Relaxed structures: Al3GaSb2As2

In Al3GaSb2As2, one Ga atom in 4 was replaced by Si or Ge. All runs used one cell of 32 atoms, in which the atoms and the lattice relaxed.

Si substituting for Ga in Al3GaSb2As2 (Fmm2), 1 in 4, relaxed in PBE (VASP):
{"group": "Imm2", "cell": {"a": 8.552, "b": 16.851, "c": 11.901}, "sites": [["Al", "2a", 0, 0, 0.49], ["Al", "2b", 0, 0.5, 0.489], ["Al", "4d", 0, 0.2489, 0.9858], ["Al", "8e", 0.2493, 0.3744, 0.7607], ["Al", "8e", 0.2498, 0.1235, 0.758], ["As", "4c", 0.2493, 0.5, 0.8792], ["As", "4c", 0.2494, 0.5, 0.3758], ["As", "8e", 0.248, 0.2513, 0.3743], ["Ga", "2a", 0, 0, 0.9923], ["Ga", "4d", 0, 0.2508, 0.4929], ["Sb", "4d", 0, 0.1246, 0.6254], ["Sb", "4d", 0, 0.1258, 0.1276], ["Sb", "4d", 0, 0.3762, 0.627], ["Sb", "4d", 0, 0.3765, 0.1209], ["Si", "2b", 0, 0.5, 0.9872]]}

Ge substituting for Ga in Al3GaSb2As2 (Fmm2), 1 in 4, relaxed in PBE (VASP):
{"group": "Imm2", "cell": {"a": 8.538, "b": 16.901, "c": 11.969}, "sites": [["Al", "2a", 0, 0, 0.491], ["Al", "2b", 0, 0.5, 0.4897], ["Al", "4d", 0, 0.2506, 0.9865], ["Al", "8e", 0.2479, 0.1256, 0.2588], ["Al", "8e", 0.2493, 0.1245, 0.76], ["As", "4c", 0.2408, 0, 0.3733], ["As", "4c", 0.2497, 0.5, 0.3756], ["As", "8e", 0.2483, 0.25, 0.3748], ["Ga", "2a", 0, 0, 0.9927], ["Ga", "4d", 0, 0.2505, 0.4938], ["Ge", "2b", 0, 0.5, 0.9874], ["Sb", "4d", 0, 0.1245, 0.6262], ["Sb", "4d", 0, 0.1267, 0.1238], ["Sb", "4d", 0, 0.3738, 0.1261], ["Sb", "4d", 0, 0.3761, 0.6271]]}
